Relaxed structures: CaWO4

In CaWO4, a fraction x of the Ca atoms was replaced by Zn. Every composition used one cell of 12 atoms with 2 of these sites, and the atoms and the lattice relaxed.

CaWO4 (I41/a), relaxed in r2SCAN-L (VASP):
{"group": "I4_1/a", "origin": 2, "cell": {"a": 5.252, "c": 11.334}, "sites": [["Ca", "4b", 0, 0.25, 0.625], ["O", "16f", 0.1562, 0.4925, 0.2118], ["W", "4a", 0, 0.25, 0.125]]}

CaWO4 (I41/a), relaxed in vdW-DF-cx (SIESTA):
{"group": "I4_1/a", "origin": 2, "cell": {"a": 5.229, "c": 11.287}, "sites": [["Ca", "4a", 0, 0.25, 0.125], ["O", "16f", 0.1577, 0.4923, 0.7125], ["W", "4b", 0, 0.25, 0.625]]}

CaZnW2O8 (I-4), unstable to distortion according to a learned potential, relaxed in r2SCAN (our DFT code):
{"group": "I-4", "cell": {"a": 5.109, "c": 10.938}, "sites": [["Ca", "2a", 0, 0, 0], ["O", "8g", 0.1548, 0.2482, 0.591], ["O", "8g", 0.1708, 0.7446, 0.1639], ["W", "2b", 0, 0, 0.5], ["W", "2c", 0, 0.5, 0.25], ["Zn", "2d", 0, 0.5, 0.75]]}

CaZnW2O8 (I-4), unstable to distortion according to a learned potential, relaxed in r2SCAN-L (VASP):
{"group": "I-4", "cell": {"a": 5.132, "c": 10.936}, "sites": [["Ca", "2a", 0, 0, 0], ["O", "8g", 0.157, 0.2489, 0.5919], ["O", "8g", 0.1726, 0.7447, 0.1627], ["W", "2b", 0, 0, 0.5], ["W", "2c", 0, 0.5, 0.25], ["Zn", "2d", 0, 0.5, 0.75]]}

CaZnW2O8 (I-4), unstable to distortion according to a learned potential, relaxed in HISS (our DFT code):
{"group": "I-4", "cell": {"a": 5.109, "c": 10.879}, "sites": [["Ca", "2a", 0, 0, 0], ["O", "8g", 0.152, 0.2464, 0.5907], ["O", "8g", 0.1681, 0.7415, 0.1636], ["W", "2b", 0, 0, 0.5], ["W", "2c", 0, 0.5, 0.25], ["Zn", "2d", 0, 0.5, 0.75]]}

CaZnW2O8 (I-4), unstable to distortion according to a learned potential, relaxed in vdW-DF-cx (SIESTA):
{"group": "I-4", "cell": {"a": 5.106, "c": 10.885}, "sites": [["Ca", "2a", 0, 0, 0], ["O", "8g", 0.1591, 0.2487, 0.5925], ["O", "8g", 0.1744, 0.7454, 0.1624], ["W", "2b", 0, 0, 0.5], ["W", "2c", 0, 0.5, 0.25], ["Zn", "2d", 0, 0.5, 0.75]]}

ZnWO4 (I41/a), unstable to distortion according to a learned potential, relaxed in r2SCAN-L (VASP):
{"group": "I4_1/a", "origin": 2, "cell": {"a": 4.851, "c": 11.413}, "sites": [["O", "16f", 0.2205, 0.4935, 0.7024], ["W", "4b", 0, 0.25, 0.625], ["Zn", "4a", 0, 0.25, 0.125]]}

ZnWO4 (I41/a), unstable to distortion according to a learned potential, relaxed in HISS (our DFT code):
{"group": "I4_1/a", "origin": 2, "cell": {"a": 4.791, "c": 11.715}, "sites": [["O", "16f", 0.2165, 0.4924, 0.6988], ["W", "4b", 0, 0.25, 0.625], ["Zn", "4a", 0, 0.25, 0.125]]}

ZnWO4 (I41/a), unstable to distortion according to a learned potential, relaxed in vdW-DF-cx (SIESTA):
{"group": "I4_1/a", "origin": 2, "cell": {"a": 4.894, "c": 10.903}, "sites": [["O", "16f", 0.2001, 0.0002, 0.2901], ["W", "4b", 0, 0.25, 0.625], ["Zn", "4a", 0, 0.25, 0.125]]}
